Relaxed structures: CoNi5O8

Biaxial strain was applied to CoNi5O8 in the (111) plane. Positive strain is tensile. The atoms and the rest of the lattice relaxed, so that the only stress is the imposed one.

CoNi5O8 (F-43m), spin-polarized, relaxed in PBEsol (VASP) (doubtful):
{"group": "F-43m", "cell": {"a": 8.038}, "sites": [["Co", "4d", 0.25, 0.25, 0.75], ["Ni", "4a", 0, 0, 0], ["Ni", "16e", 0.1251, 0.1251, 0.3749], ["O", "16e", 0.1165, 0.1165, 0.6165], ["O", "16e", 0.1346, 0.1346, 0.1346]]}

CoNi5O8 (F-43m), -2% biaxial strain in the (111) plane, spin-polarized, relaxed in PBEsol (VASP) (doubtful):
{"group": "R3m", "cell": {"a": 5.57, "c": 14.222}, "sites": [["Co", "3a", 0, 0, 0.2534], ["Ni", "3a", 0, 0, 0.6252], ["Ni", "3a", 0, 0, 0.9964], ["Ni", "9b", 0.1667, 0.3334, 0.4583], ["O", "3a", 0, 0, 0.3837], ["O", "3a", 0, 0, 0.865], ["O", "9b", 0.0249, 0.5124, 0.378], ["O", "9b", 0.1777, 0.3554, 0.2058]]}

CoNi5O8 (F-43m), -1% biaxial strain in the (111) plane, spin-polarized, relaxed in PBEsol (VASP) (doubtful):
{"group": "R3m", "cell": {"a": 5.627, "c": 14.072}, "sites": [["Co", "3a", 0, 0, 0.7483], ["Ni", "3a", 0, 0, 0.0018], ["Ni", "3a", 0, 0, 0.3749], ["Ni", "9b", 0.0001, 0.5001, 0.875], ["O", "3a", 0, 0, 0.1348], ["O", "3a", 0, 0, 0.6165], ["O", "9b", 0.0223, 0.5112, 0.1277], ["O", "9b", 0.1793, 0.3586, 0.9552]]}

CoNi5O8 (F-43m), +1% biaxial strain in the (111) plane, spin-polarized, relaxed in PBEsol (VASP) (doubtful):
{"group": "R3m", "cell": {"a": 5.741, "c": 13.776}, "sites": [["Co", "3a", 0, 0, 0.7517], ["Ni", "3a", 0, 0, 0.3749], ["Ni", "3a", 0, 0, 0.9983], ["Ni", "9b", 0.0003, 0.5001, 0.875], ["O", "3a", 0, 0, 0.1344], ["O", "3a", 0, 0, 0.6167], ["O", "9b", 0.0227, 0.5114, 0.128], ["O", "9b", 0.1797, 0.3594, 0.955]]}

CoNi5O8 (F-43m), +2% biaxial strain in the (111) plane, spin-polarized, relaxed in PBEsol (VASP) (doubtful):
{"group": "R3m", "cell": {"a": 5.798, "c": 13.633}, "sites": [["Co", "3a", 0, 0, 0.7533], ["Ni", "3a", 0, 0, 0.375], ["Ni", "3a", 0, 0, 0.9966], ["Ni", "9b", 0.0004, 0.5002, 0.875], ["O", "3a", 0, 0, 0.1341], ["O", "3a", 0, 0, 0.6169], ["O", "9b", 0.0228, 0.5114, 0.1282], ["O", "9b", 0.1799, 0.3598, 0.9548]]}

CoNi5O8 (F-43m), +2% biaxial strain in the (111) plane, other dimensions held, spin-polarized, relaxed in PBEsol (VASP):
{"group": "R3m", "cell": {"a": 5.798, "c": 13.923}, "sites": [["Co", "3a", 0, 0, 0.7516], ["Ni", "3a", 0, 0, 0.3752], ["Ni", "3a", 0, 0, 0.9983], ["Ni", "9b", 0.1667, 0.3334, 0.2083], ["O", "3a", 0, 0, 0.1349], ["O", "3a", 0, 0, 0.6177], ["O", "9b", 0.0209, 0.5105, 0.1278], ["O", "9b", 0.1808, 0.3616, 0.9547]]}
